Relaxed structures: PtSi

One point defect at a time was put into PtSi: Si-on-Pt antisite; N interstitial. The perfect cell has 32 atoms. Its lattice was held, and the atoms relaxed.

A neutral N interstitial in PtSi (Pnma), 32-atom cell, relaxed in PBE:
33
Lattice="-5.6608 0 -5.9977 5.6608 0 -5.9977 5.6608 -7.2503 0" pbc="T T T"
Pt 2.9 -4.609 -10.144
Si 6.766 -6.687 -9.445
Si 1.105 -2.376 -9.445
N 0.348 -0.906 -8.62
Si 4.708 -4.635 -8.524
Si -1.372 -0.906 -8.311
Pt 2.871 -6.31 -7.791
Pt 8.518 -6.342 -7.83
Pt 2.857 -2.721 -7.83
Pt 5.699 -2.814 -7.336
Si 1.399 -0.906 -6.949
Pt 5.691 -5.988 -6.816
Pt 0.03 -3.075 -6.816
Si -3.73 -0.906 -6.456
Si 1.909 -4.531 -6.416
Si 7.569 -4.532 -6.416
Si 9.496 -6.403 -5.544
Si 3.835 -2.66 -5.544
Si 3.859 -6.29 -5.418
Si -1.802 -2.773 -5.418
Pt 5.532 -0.906 -5.346
Pt 0.146 -0.906 -4.826
Pt 0.095 -4.958 -4.691
Pt 5.756 -4.105 -4.691
Pt -2.656 -0.906 -4.152
Pt 2.888 -0.906 -4.165
Pt 2.9 -4.454 -4.147
Si 6.723 -6.248 -3.587
Si 1.063 -2.815 -3.587
Si 4.708 -4.428 -2.526
Si -0.855 -0.906 -2.516
Pt 2.871 -2.752 -1.793
Pt 5.699 -6.248 -1.339
